Relaxed structures: PbCdSeTe

One point defect at a time was put into PbCdSeTe: Se-on-Pb antisite; Te-on-Pb antisite. The perfect cell has 28 atoms. Its lattice was held, and the atoms relaxed.

PbCdSeTe (R3m), relaxed in PBEsol (VASP):
{"group": "R3m", "cell": {"a": 4.429, "c": 22.819}, "sites": [["Cd", "3a", 0, 0, 0.2956], ["Pb", "3a", 0, 0, 0.1364], ["Se", "3a", 0, 0, 0.4098], ["Te", "3a", 0, 0, 0.9083]]}

PbCdSeTe (R3m), relaxed in LDA (SIESTA):
{"group": "R3m", "cell": {"a": 4.367, "c": 22.658}, "sites": [["Cd", "3a", 0, 0, 0.2957], ["Pb", "3a", 0, 0, 0.1373], ["Se", "3a", 0, 0, 0.4089], ["Te", "3a", 0, 0, 0.9081]]}

A neutral Se-on-Pb antisite in PbCdSeTe (R3m), 28-atom cell, relaxed in PBEsol (VASP):
28
Lattice="-2.5376 -6.644 -7.2835 -6.3191 4.4293 -6.6395 5.0253 2.2147 -8.5717" pbc="T T T"
Cd -5.316 -0.052 -18.513
Te -2.541 0 -17.775
Pb -0.841 -2.154 -15.668
Pb -0.957 2.223 -15.649
Pb -4.636 -0.068 -15.023
Se 0.629 -4.435 -14.464
Se 0.604 0.05 -14.484
Se -3.121 -2.231 -13.849
Se -3.206 2.181 -13.835
Se -8.239 -2.215 -13.159
Se -6.955 -0.006 -13.172
Cd 1.075 -0.031 -11.916
Cd 1.127 4.408 -11.894
Cd -2.769 -2.221 -11.262
Cd -2.717 2.251 -11.271
Te 3.75 -0.011 -11.033
Cd -6.524 0.073 -10.592
Te -0.019 -2.214 -10.467
Te 0.008 2.197 -10.472
Te -3.756 -4.386 -9.753
Te -3.771 0.016 -9.829
Te -3.738 4.396 -9.757
Pb 1.6 -0.054 -8.309
Pb -2.131 -2.13 -7.674
Pb -2.039 2.185 -7.689
Se -0.602 0 -6.395
Se -4.408 2.227 -5.89
Cd -0.154 0 -3.753

A neutral Se-on-Pb antisite in PbCdSeTe (R3m), 28-atom cell, relaxed in LDA (SIESTA):
28
Lattice="-2.511 -6.5508 -7.2338 -6.2394 4.3672 -6.5988 4.9459 2.1836 -8.5039" pbc="T T T"
Cd -5.283 -0.086 -18.391
Te -2.534 0 -17.694
Pb -0.871 -2.127 -15.579
Pb -0.954 2.175 -15.565
Pb -4.586 -0.049 -14.946
Se 0.586 0.037 -14.355
Se 0.551 -4.378 -14.34
Se -3.102 -2.197 -13.727
Se -3.165 2.16 -13.716
Se -8.146 -2.184 -13.103
Se -6.852 0.043 -13.079
Cd 1.065 -0.052 -11.829
Cd 1.135 4.348 -11.823
Cd -2.77 -2.194 -11.176
Cd -2.681 2.246 -11.191
Te 3.693 0.008 -10.905
Cd -6.468 0.105 -10.528
Te -0.043 -2.199 -10.405
Te 0.012 2.166 -10.414
Te -3.742 0.032 -9.775
Te -3.692 -4.333 -9.647
Te -3.706 4.325 -9.645
Pb 1.549 -0.062 -8.269
Pb -2.01 2.146 -7.663
Pb -2.116 -2.084 -7.645
Se -0.595 0 -6.307
Se -4.321 2.151 -5.848
Cd -0.153 0 -3.714

A neutral Te-on-Pb antisite in PbCdSeTe (R3m), 28-atom cell, relaxed in PBEsol (VASP):
28
Lattice="-2.5376 -6.644 -7.2835 -6.3191 4.4293 -6.6395 5.0253 2.2147 -8.5717" pbc="T T T"
Cd -5.176 -0.019 -18.471
Te -2.478 -0.006 -17.6
Pb -0.851 -2.211 -15.536
Pb -0.867 2.261 -15.539
Pb -4.685 0.02 -14.835
Se 0.8 -4.459 -14.46
Se 0.615 0.032 -14.427
Se -3.145 -2.199 -13.744
Se -3.159 2.231 -13.744
Se -6.994 -0.059 -13.079
Cd 1.032 0.002 -11.852
Cd 1.038 4.458 -11.846
Cd -2.708 -2.254 -11.165
Cd -2.764 2.213 -11.16
Te 3.792 -0.027 -11.106
Cd -6.465 -0.043 -10.546
Te 0.027 -2.228 -10.416
Te -0.02 2.228 -10.418
Te -3.776 -4.511 -9.742
Te -3.745 -0.03 -9.731
Te -3.827 4.457 -9.72
Pb 1.711 -0.001 -8.311
Pb -2.085 -2.246 -7.61
Pb -2.115 2.267 -7.635
Te -5.982 4.39 -7.161
Se -0.606 0.021 -6.553
Se -4.472 2.393 -5.86
Cd -0.204 -0.036 -3.995

A neutral Te-on-Pb antisite in PbCdSeTe (R3m), 28-atom cell, relaxed in LDA (SIESTA):
28
Lattice="-2.511 -6.5508 -7.2338 -6.2394 4.3672 -6.5988 4.9459 2.1836 -8.5039" pbc="T T T"
Cd -5.126 0.029 -18.347
Te -2.488 -0.006 -17.417
Pb -0.825 -2.207 -15.436
Pb -0.837 2.281 -15.408
Pb -4.665 -0.003 -14.75
Se 0.788 -4.391 -14.313
Se 0.593 0.038 -14.294
Se -3.092 -2.173 -13.653
Se -3.13 2.174 -13.637
Se -6.941 -0.108 -12.937
Cd 1.017 0.027 -11.764
Cd 0.955 4.384 -11.706
Cd -2.675 -2.201 -11.12
Te 3.746 -0.013 -11.055
Cd -2.743 2.166 -11.097
Cd -6.385 -0.091 -10.443
Te 0.018 -2.17 -10.326
Te -0.046 2.176 -10.3
Te -3.775 -4.412 -9.762
Te -3.698 -0.036 -9.652
Te -3.783 4.406 -9.718
Pb 1.705 0.016 -8.263
Pb -2.086 -2.263 -7.587
Pb -2.132 2.227 -7.574
Te -5.886 4.37 -7.206
Se -0.615 -0.005 -6.533
Se -4.36 2.345 -5.727
Cd -0.22 -0.009 -4.017
